Relaxed structures: CdHgTe2

One point defect at a time was put into CdHgTe2: Te vacancy (site 2 of 6); Cd-on-Te antisite (site 6 of 6). The perfect cell has 36 atoms. Its lattice was held, and the atoms relaxed.

CdHgTe2 (P3m1), relaxed in r2SCAN+D4:
{"group": "P3m1", "cell": {"a": 4.617, "c": 22.716}, "sites": [["Cd", "1b", "1/3", "2/3", 0.667], ["Cd", "1c", "2/3", "1/3", 0.1668], ["Cd", "1c", "2/3", "1/3", 0.8333], ["Hg", "1b", "1/3", "2/3", 0.3331], ["Hg", "1b", "1/3", "2/3", 0.9996], ["Hg", "1c", "2/3", "1/3", 0.5], ["Te", "1b", "1/3", "2/3", 0.208], ["Te", "1b", "1/3", "2/3", 0.5422], ["Te", "1b", "1/3", "2/3", 0.8746], ["Te", "1c", "2/3", "1/3", 0.0419], ["Te", "1c", "2/3", "1/3", 0.3752], ["Te", "1c", "2/3", "1/3", 0.7085]]}

A neutral Te vacancy (site 2 of 6) in CdHgTe2 (P3m1), 36-atom cell, relaxed in r2SCAN:
{"group": "P31m", "cell": {"a": 8.031, "c": 22.829}, "sites": [["Cd", "1a", 0, 0, 0.2124], ["Cd", "1a", 0, 0, 0.8309], ["Cd", "2b", "1/3", "2/3", 0.1624], ["Cd", "2b", "1/3", "2/3", 0.8388], ["Cd", "3c", 0, 0.6984, 0.3213], ["Hg", "1a", 0, 0, 0.5055], ["Hg", "2b", "1/3", "2/3", 0.4875], ["Hg", "3c", 0, 0.6557, 0.6653], ["Hg", "3c", 0, 0.6759, 0.0083], ["Te", "1a", 0, 0, 0.6275], ["Te", "1a", 0, 0, 0.9571], ["Te", "2b", "1/3", "2/3", 0.2892], ["Te", "2b", "1/3", "2/3", 0.6162], ["Te", "2b", "1/3", "2/3", 0.9651], ["Te", "3c", 0, 0.662, 0.7915], ["Te", "3c", 0, 0.6799, 0.4482], ["Te", "3c", 0, 0.6898, 0.1343]]}

A neutral Te vacancy (site 2 of 6) in CdHgTe2 (P3m1), 36-atom cell, relaxed in PBEsol:
{"group": "P31m", "cell": {"a": 7.954, "c": 22.597}, "sites": [["Cd", "1a", 0, 0, 0.2125], ["Cd", "1a", 0, 0, 0.8308], ["Cd", "2b", "1/3", "2/3", 0.1641], ["Cd", "2b", "1/3", "2/3", 0.8392], ["Cd", "3c", 0, 0.7052, 0.3199], ["Hg", "1a", 0, 0, 0.5044], ["Hg", "2b", "1/3", "2/3", 0.4867], ["Hg", "3c", 0, 0.6565, 0.6649], ["Hg", "3c", 0, 0.6762, 0.0088], ["Te", "1a", 0, 0, 0.6272], ["Te", "1a", 0, 0, 0.9574], ["Te", "2b", "1/3", "2/3", 0.2901], ["Te", "2b", "1/3", "2/3", 0.6156], ["Te", "2b", "1/3", "2/3", 0.966], ["Te", "3c", 0, 0.6617, 0.7915], ["Te", "3c", 0, 0.6803, 0.4473], ["Te", "3c", 0, 0.6907, 0.1352]]}

A neutral Te vacancy (site 2 of 6) in CdHgTe2 (P3m1), 36-atom cell, relaxed in r2SCAN+D4:
{"group": "P31m", "cell": {"a": 7.997, "c": 22.716}, "sites": [["Cd", "1a", 0, 0, 0.2127], ["Cd", "1a", 0, 0, 0.8301], ["Cd", "2b", "1/3", "2/3", 0.1638], ["Cd", "2b", "1/3", "2/3", 0.8394], ["Cd", "3c", 0, 0.7062, 0.32], ["Hg", "1a", 0, 0, 0.5065], ["Hg", "2b", "1/3", "2/3", 0.4857], ["Hg", "3c", 0, 0.6539, 0.665], ["Hg", "3c", 0, 0.6769, 0.0088], ["Te", "1a", 0, 0, 0.6285], ["Te", "1a", 0, 0, 0.9568], ["Te", "2b", "1/3", "2/3", 0.2903], ["Te", "2b", "1/3", "2/3", 0.6151], ["Te", "2b", "1/3", "2/3", 0.9659], ["Te", "3c", 0, 0.6612, 0.7915], ["Te", "3c", 0, 0.6819, 0.4474], ["Te", "3c", 0, 0.6906, 0.1352]]}

A neutral Cd-on-Te antisite (site 6 of 6) in CdHgTe2 (P3m1), 36-atom cell, spin-polarized, relaxed in r2SCAN:
{"group": "P31m", "cell": {"a": 8.031, "c": 22.829}, "sites": [["Cd", "1a", 0, 0, 0.1694], ["Cd", "1a", 0, 0, 0.8164], ["Cd", "1a", 0, 0, 0.9582], ["Cd", "2b", "1/3", "2/3", 0.1656], ["Cd", "2b", "1/3", "2/3", 0.839], ["Cd", "3c", 0, 0.6647, 0.3332], ["Hg", "1a", 0, 0, 0.4982], ["Hg", "2b", "1/3", "2/3", 0.5001], ["Hg", "3c", 0, 0.6672, 0.666], ["Hg", "3c", 0, 0.6776, 0.9981], ["Te", "1a", 0, 0, 0.2937], ["Te", "1a", 0, 0, 0.625], ["Te", "2b", "1/3", "2/3", 0.2912], ["Te", "2b", "1/3", "2/3", 0.6258], ["Te", "2b", "1/3", "2/3", 0.9617], ["Te", "3c", 0, 0.6607, 0.7932], ["Te", "3c", 0, 0.6656, 0.4585], ["Te", "3c", 0, 0.6693, 0.1252]]}

A neutral Cd-on-Te antisite (site 6 of 6) in CdHgTe2 (P3m1), 36-atom cell, spin-polarized, relaxed in PBEsol:
{"group": "P31m", "cell": {"a": 7.954, "c": 22.597}, "sites": [["Cd", "1a", 0, 0, 0.1698], ["Cd", "1a", 0, 0, 0.8202], ["Cd", "1a", 0, 0, 0.956], ["Cd", "2b", "1/3", "2/3", 0.1652], ["Cd", "2b", "1/3", "2/3", 0.8384], ["Cd", "3c", 0, 0.6642, 0.3331], ["Hg", "1a", 0, 0, 0.4981], ["Hg", "2b", "1/3", "2/3", 0.5004], ["Hg", "3c", 0, 0.6679, 0.6665], ["Hg", "3c", 0, 0.6764, 0.9982], ["Te", "1a", 0, 0, 0.2939], ["Te", "1a", 0, 0, 0.6246], ["Te", "2b", "1/3", "2/3", 0.2908], ["Te", "2b", "1/3", "2/3", 0.626], ["Te", "2b", "1/3", "2/3", 0.9614], ["Te", "3c", 0, 0.6615, 0.7932], ["Te", "3c", 0, 0.6653, 0.4584], ["Te", "3c", 0, 0.6699, 0.1248]]}

A neutral Cd-on-Te antisite (site 6 of 6) in CdHgTe2 (P3m1), 36-atom cell, spin-polarized, relaxed in r2SCAN+D4:
{"group": "P31m", "cell": {"a": 7.997, "c": 22.716}, "sites": [["Cd", "1a", 0, 0, 0.1697], ["Cd", "1a", 0, 0, 0.8178], ["Cd", "1a", 0, 0, 0.9557], ["Cd", "2b", "1/3", "2/3", 0.1651], ["Cd", "2b", "1/3", "2/3", 0.8392], ["Cd", "3c", 0, 0.6642, 0.3331], ["Hg", "1a", 0, 0, 0.4981], ["Hg", "2b", "1/3", "2/3", 0.5004], ["Hg", "3c", 0, 0.6675, 0.6663], ["Hg", "3c", 0, 0.6793, 0.9978], ["Te", "1a", 0, 0, 0.2939], ["Te", "1a", 0, 0, 0.625], ["Te", "2b", "1/3", "2/3", 0.2908], ["Te", "2b", "1/3", "2/3", 0.6261], ["Te", "2b", "1/3", "2/3", 0.962], ["Te", "3c", 0, 0.6608, 0.7935], ["Te", "3c", 0, 0.6653, 0.4585], ["Te", "3c", 0, 0.6699, 0.1249]]}
